Relaxed structures: BaNi2V2O8

In BaNi2V2O8, one O atom in 32 (site 2 of 2) was replaced by F or S. All runs used one cell of 52 atoms, in which the atoms and the lattice relaxed.

BaNi2V2O8 (R-3), spin-polarized, relaxed in HSE06:
{"group": "R-3", "cell": {"a": 5.006, "c": 23.013}, "sites": [["Ba", "3a", 0, 0, 0], ["Ni", "6c", 0, 0, 0.1691], ["O", "6c", 0, 0, 0.3545], ["O", "18f", 0.0004, 0.6562, 0.7818], ["V", "6c", 0, 0, 0.4263]]}

BaNi2V2O8 (R-3), spin-polarized, relaxed in r2SCAN:
{"group": "R-3", "cell": {"a": 4.99, "c": 22.757}, "sites": [["Ba", "3a", 0, 0, 0], ["Ni", "6c", 0, 0, 0.169], ["O", "6c", 0, 0, 0.3526], ["O", "18f", 0.0044, 0.6608, 0.7819], ["V", "6c", 0, 0, 0.4258]]}

F substituting for O (site 2 of 2) in BaNi2V2O8 (R-3), 1 in 32, spin-polarized, relaxed in HSE06:
52
Lattice="5.0335 -2.8923 7.7038 -0.0228 -5.7987 -7.6941 4.9962 2.8971 -7.6774" pbc="T T T"
Ni 4.976 -2.918 -11.472
O 4.098 -4.425 -10.36
O 6.708 -2.91 -10.322
O 4.09 -1.512 -10.333
V 2.455 -4.36 -9.846
V 7.497 -4.355 -9.827
V 4.989 -0.135 -9.74
O 7.514 -4.365 -8.177
O 2.456 -4.346 -8.191
O 5.008 0.034 -8.092
Ba 0.016 -5.772 -7.603
Ba 2.484 -1.479 -7.643
O 4.988 -2.918 -7.203
V 4.997 -2.899 -5.552
O 5.849 -1.477 -5.057
O 3.349 -5.832 -5.017
O 8.383 -5.846 -5.045
O 0.764 -4.345 -5.026
O 5.791 -4.33 -5.021
O 3.359 -2.852 -5.037
O 3.251 0.001 -5.026
O 5.873 1.502 -5.029
O 8.381 -2.837 -4.937
Ni 7.516 -4.364 -3.874
Ni 2.492 -4.332 -3.868
Ni 4.983 -0.001 -3.909
Ni 5 -5.778 -3.797
Ni 7.44 -1.426 -3.827
Ni 2.479 -1.482 -3.74
O 4.138 -7.289 -2.684
O 6.709 -5.814 -2.671
O 1.698 -2.954 -2.656
O 6.675 -2.922 -2.66
O 4.241 -1.453 -2.66
O 1.596 0.046 -2.656
O 6.645 0.05 -2.661
O 4.169 -4.299 -2.648
F 9.214 -1.379 -2.628
V 5.027 -2.893 -2.145
O 5.025 -2.892 -0.492
Ba 2.546 -4.309 -0.048
Ba 5.016 0.006 -0.006
O 4.997 -5.773 0.541
O 7.543 -1.454 0.493
O 2.551 -1.422 0.51
V 7.534 -1.443 2.141
V 5.016 -5.784 2.195
V 2.528 -1.437 2.159
O 5.876 -1.367 2.631
O 5.868 -4.383 2.715
O 3.306 -2.896 2.67
Ni 5.047 -2.826 3.744

F substituting for O (site 2 of 2) in BaNi2V2O8 (R-3), 1 in 32, spin-polarized, relaxed in PBEsol (doubtful):
52
Lattice="4.963 -2.8802 7.5881 -0.0188 -5.7007 -7.5529 4.9232 2.8789 -7.5623" pbc="T T T"
Ni 4.912 -2.843 -11.283
O 4.09 -4.313 -10.194
O 6.592 -2.807 -10.182
O 4.071 -1.423 -10.143
V 2.422 -4.268 -9.684
V 7.394 -4.266 -9.662
V 4.967 -0.077 -9.563
O 2.407 -4.262 -8.008
O 7.421 -4.263 -7.986
O 4.981 -0.136 -7.92
Ba 0.014 -5.596 -7.467
O 4.881 -2.906 -7.138
V 4.9 -2.856 -5.469
O 5.761 -1.41 -5.001
O 3.326 -5.709 -4.935
O 8.293 -5.692 -4.919
O 0.786 -4.306 -4.893
O 5.731 -4.287 -4.919
O 3.238 -2.807 -4.919
O 3.229 -0.02 -4.935
O 5.733 1.488 -4.941
O 8.217 -2.787 -4.834
Ni 2.472 -4.287 -3.808
Ni 7.406 -4.283 -3.799
Ni 7.316 -1.387 -3.772
Ni 4.913 0.01 -3.844
Ni 4.94 -5.695 -3.748
Ni 2.46 -1.417 -3.713
O 1.553 0.021 -2.656
O 4.127 -7.177 -2.649
O 6.609 -5.678 -2.63
O 4.08 -4.277 -2.615
O 1.663 -2.931 -2.574
O 6.606 -2.87 -2.637
O 4.135 -1.392 -2.629
O 6.526 0.02 -2.631
F 9.06 -1.397 -2.385
V 4.943 -2.85 -2.102
O 4.957 -2.857 -0.426
Ba 4.946 0 -0.004
Ba 2.546 -4.333 0.064
Ba 7.369 -4.334 0.064
O 2.475 -1.436 0.436
O 7.521 -1.44 0.412
O 4.945 -5.708 0.516
V 2.477 -1.435 2.107
V 7.457 -1.419 2.083
V 4.95 -5.718 2.197
O 5.779 -1.337 2.54
O 3.275 -2.905 2.645
O 5.795 -4.296 2.733
Ni 4.963 -2.775 3.675

F substituting for O (site 2 of 2) in BaNi2V2O8 (R-3), 1 in 32, spin-polarized, relaxed in r2SCAN:
52
Lattice="5.0067 -2.8907 7.6059 -0.0188 -5.7785 -7.5925 4.9806 2.8973 -7.5863" pbc="T T T"
Ni 4.963 -2.903 -11.337
O 4.114 -4.398 -10.231
O 6.676 -2.874 -10.199
O 4.084 -1.515 -10.191
V 2.456 -4.337 -9.709
V 7.47 -4.33 -9.693
V 4.968 -0.118 -9.609
O 2.459 -4.328 -8.041
O 7.487 -4.335 -8.028
O 4.992 0.019 -7.953
Ba 2.463 -1.467 -7.551
Ba 0.017 -5.743 -7.533
O 4.968 -2.906 -7.156
V 4.974 -2.889 -5.492
O 3.346 -5.797 -4.959
O 8.358 -5.798 -4.978
O 0.781 -4.35 -4.953
O 5.78 -4.333 -4.959
O 3.321 -2.844 -4.968
O 5.835 -1.454 -4.995
O 3.259 -0.002 -4.98
O 5.83 1.495 -4.972
O 8.33 -2.828 -4.874
Ni 4.964 0.002 -3.862
Ni 4.981 -5.762 -3.752
Ni 2.484 -4.323 -3.821
Ni 7.484 -4.347 -3.824
Ni 7.414 -1.417 -3.776
Ni 2.471 -1.471 -3.698
O 4.144 -7.265 -2.644
O 6.672 -5.773 -2.632
O 4.138 -4.303 -2.615
O 1.687 -2.943 -2.606
O 6.671 -2.911 -2.62
O 4.208 -1.431 -2.622
F 9.179 -1.351 -2.583
O 1.588 0.034 -2.624
O 6.61 0.036 -2.628
V 5.004 -2.884 -2.103
O 5.003 -2.887 -0.436
Ba 2.523 -4.318 -0.017
Ba 4.994 0.006 -0.009
O 7.517 -1.438 0.425
O 4.976 -5.768 0.49
O 2.526 -1.43 0.45
V 2.512 -1.439 2.113
V 7.507 -1.433 2.09
V 4.996 -5.776 2.159
O 3.3 -2.911 2.634
O 5.832 -1.367 2.588
O 5.85 -4.357 2.679
Ni 5.026 -2.819 3.692

S substituting for O (site 2 of 2) in BaNi2V2O8 (R-3), 1 in 32, spin-polarized, relaxed in HSE06:
52
Lattice="5.0667 -2.9561 7.8657 -0.0271 -5.7983 -7.8051 4.9785 2.9365 -7.8156" pbc="T T T"
Ni 4.964 -2.899 -11.679
O 4.094 -4.372 -10.558
O 6.676 -2.867 -10.533
O 4.108 -1.454 -10.526
V 2.455 -4.302 -10.035
V 7.47 -4.301 -10.015
V 5.106 -0.228 -9.865
O 2.442 -4.309 -8.371
O 7.499 -4.3 -8.356
O 5.164 -0.395 -8.241
Ba 2.462 -1.455 -7.784
Ba 0.047 -5.648 -7.572
O 4.94 -3.023 -7.245
V 4.988 -2.935 -5.604
O 5.843 -1.497 -5.156
O 8.395 -5.872 -5.07
O 3.357 -5.848 -5.111
O 5.807 -4.357 -5.075
O 0.763 -4.329 -5.061
O 3.35 -2.863 -5.061
O 3.257 0.009 -5.113
O 5.861 1.53 -5.133
O 8.386 -2.853 -5.017
Ni 4.976 0.018 -3.992
Ni 5.015 -5.792 -3.864
Ni 2.516 -4.368 -3.946
Ni 7.521 -4.377 -3.923
Ni 7.427 -1.425 -3.877
Ni 2.504 -1.438 -3.831
O 4.111 -7.225 -2.775
O 6.597 -2.96 -2.771
O 1.654 0.11 -2.781
O 6.594 0.125 -2.754
O 6.733 -5.82 -2.7
O 4.148 -4.319 -2.709
O 1.7 -2.986 -2.693
O 4.225 -1.445 -2.714
V 4.988 -2.908 -2.198
S 9.087 -1.326 -2.247
O 5.032 -2.923 -0.537
Ba 5.029 0 -0.028
Ba 2.65 -4.422 0.139
O 2.542 -1.45 0.542
O 7.566 -1.509 0.591
O 5.075 -5.814 0.666
V 2.539 -1.464 2.192
V 7.552 -1.49 2.235
V 5.06 -5.821 2.329
O 3.308 -2.925 2.702
O 5.902 -1.424 2.72
O 5.906 -4.424 2.842
Ni 5.036 -2.877 3.886

S substituting for O (site 2 of 2) in BaNi2V2O8 (R-3), 1 in 32, spin-polarized, relaxed in PBEsol:
52
Lattice="4.9965 -2.9036 7.7128 -0.0337 -5.7159 -7.6566 4.9089 2.892 -7.6603" pbc="T T T"
Ni 4.887 -2.851 -11.448
O 4.072 -4.309 -10.365
O 6.558 -2.791 -10.315
O 4.01 -1.478 -10.317
V 2.411 -4.247 -9.835
V 7.368 -4.247 -9.803
V 5.031 -0.222 -9.665
O 2.405 -4.258 -8.154
O 7.409 -4.254 -8.126
O 5.054 -0.314 -8.012
Ba 2.421 -1.434 -7.635
Ba 0.028 -5.593 -7.447
O 4.885 -2.966 -7.17
V 4.915 -2.883 -5.506
O 3.323 -5.717 -4.997
O 8.289 -5.74 -4.955
O 5.749 -4.322 -4.966
O 3.254 -2.821 -4.964
O 5.769 -1.426 -5.046
O 3.233 -0.023 -4.999
O 5.738 1.505 -5.005
O 0.774 -4.301 -4.934
O 8.212 -2.816 -4.912
Ni 2.473 -4.298 -3.861
Ni 4.905 0.019 -3.905
Ni 4.939 -5.703 -3.804
Ni 7.411 -4.307 -3.838
Ni 2.466 -1.417 -3.769
Ni 7.326 -1.402 -3.799
O 4.102 -7.121 -2.737
O 6.6 -5.699 -2.661
O 4.073 -4.295 -2.676
O 1.727 -2.925 -2.65
O 6.553 -2.905 -2.719
O 4.136 -1.385 -2.674
O 1.602 0.058 -2.735
O 6.484 0.077 -2.7
S 8.951 -1.281 -2.298
V 4.914 -2.862 -2.148
O 4.955 -2.879 -0.47
Ba 4.956 -0.003 -0.01
Ba 2.59 -4.363 0.136
O 7.483 -1.472 0.512
O 2.504 -1.427 0.486
O 5 -5.737 0.601
V 7.45 -1.455 2.179
V 2.504 -1.439 2.155
V 4.983 -5.729 2.281
O 3.289 -2.917 2.673
O 5.775 -1.387 2.654
O 5.845 -4.307 2.785
Ni 4.965 -2.836 3.809

S substituting for O (site 2 of 2) in BaNi2V2O8 (R-3), 1 in 32, spin-polarized, relaxed in r2SCAN:
52
Lattice="5.0524 -2.9383 7.767 -0.0335 -5.7799 -7.7092 4.9617 2.9248 -7.7136" pbc="T T T"
Ni 4.944 -2.886 -11.52
O 4.096 -4.359 -10.421
O 6.643 -2.84 -10.376
O 4.072 -1.474 -10.373
V 2.441 -4.29 -9.892
V 7.446 -4.295 -9.871
V 5.084 -0.223 -9.722
O 2.437 -4.303 -8.216
O 7.485 -4.308 -8.198
O 5.122 -0.336 -8.077
Ba 2.444 -1.442 -7.685
Ba 0.038 -5.653 -7.496
O 4.936 -2.996 -7.209
V 4.97 -2.918 -5.551
O 5.825 -1.466 -5.092
O 5.824 1.525 -5.056
O 3.35 -5.806 -5.05
O 8.372 -5.829 -4.995
O 5.798 -4.354 -5.018
O 0.769 -4.329 -4.981
O 3.315 -2.853 -5.007
O 8.33 -2.847 -4.961
O 3.254 -0.008 -5.047
Ni 7.494 -4.358 -3.868
Ni 2.503 -4.35 -3.892
Ni 4.957 0.019 -3.938
Ni 4.995 -5.766 -3.821
Ni 2.491 -1.434 -3.785
Ni 7.4 -1.42 -3.833
O 4.119 -7.197 -2.743
O 6.69 -5.779 -2.66
O 4.124 -4.322 -2.674
O 6.592 -2.945 -2.734
O 4.195 -1.42 -2.678
O 1.635 0.089 -2.74
O 6.563 0.104 -2.717
O 1.719 -2.969 -2.649
S 9.05 -1.315 -2.267
V 4.966 -2.895 -2.157
O 5.014 -2.909 -0.482
Ba 5.012 -0.004 -0.015
Ba 2.626 -4.413 0.119
O 7.553 -1.489 0.538
O 2.529 -1.445 0.491
O 5.06 -5.8 0.613
V 2.531 -1.456 2.155
V 7.531 -1.474 2.198
V 5.041 -5.796 2.287
O 3.312 -2.929 2.667
O 5.862 -1.407 2.675
O 5.899 -4.381 2.792
Ni 5.024 -2.864 3.83
